Relaxed structures: MoS2

In a sheet of MoS2, every S atom was replaced by Se or Te. Each began in the structure of MoS2, and the atoms and the in-plane lattice relaxed within its symmetry.

A sheet of MoSe2, relaxed in LDA (VASP):
3
Lattice="3.2487 0 0 -1.6244 2.8135 0 0 0 16.3198" pbc="T T F"
Se 0 1.876 6.499
Mo 0 0 8.16
Se 0 1.876 9.82

A sheet of MoSe2, held on the lattice of MoS2, relaxed in LDA (VASP):
3
Lattice="3.1228 0 0 -1.5614 2.7045 0 0 0 16.1271" pbc="T T F"
Se 0 1.803 6.354
Mo 0 0 8.064
Se 0 1.803 9.774
